Computed properties of Mo4Al2CN (P-3m1)

The starting structure is that of Ti4Al2CN (P-3m1), with Ti replaced by Mo.

We optimised the atoms and lattice with plane-wave PBE in Quantum ESPRESSO, keeping the symmetry. For comparison we relaxed it with the machine-learned potential MACE-MPA-0.

Computing times, on virtual CPUs of a shared server
Method | k-points | One run
PBE (Quantum ESPRESSO) | 15×15×3 | 65 s on 8 CPUs
MACE-MPA-0 | n/a | under 1 s on 1 CPU
One run is the wall time to compute the 8-atom cell from scratch, at fixed geometry with those k-points, plus any analysis of its bands, orbitals and charges, which differs between methods.

The density of states is a broadened average over interpolated bands, and can be 20% or more from the value at the Fermi level itself. The formation energy's elemental references include diamond-cubic C.

data_Mo4Al2CN
_symmetry_space_group_name_H-M 'P-3m1'
_symmetry_Int_Tables_number 164
_cell_length_a 2.97
_cell_length_b 2.97
_cell_length_c 13.794
_cell_angle_alpha 90
_cell_angle_beta 90
_cell_angle_gamma 120
loop_
_atom_site_label
_atom_site_fract_x
_atom_site_fract_y
_atom_site_fract_z
C1 0 0 0
N1 0 0 0.5
Al1 0.3333 0.6667 0.2482
Mo1 0.6667 0.3333 0.4074
Mo2 0.6667 0.3333 0.0892

Property | Method and value
Formation energy (eV/atom) | PBE gives −0.192, MACE-MPA-0 gives −0.190
Bulk modulus (GPa) | MACE-MPA-0 gives 189
Density of states within 0.4 eV of E_F (states/eV per atom) | PBE gives 0.76

At 0 K, MACE-MPA-0 finds no imaginary vibration in a supercell of 32 atoms.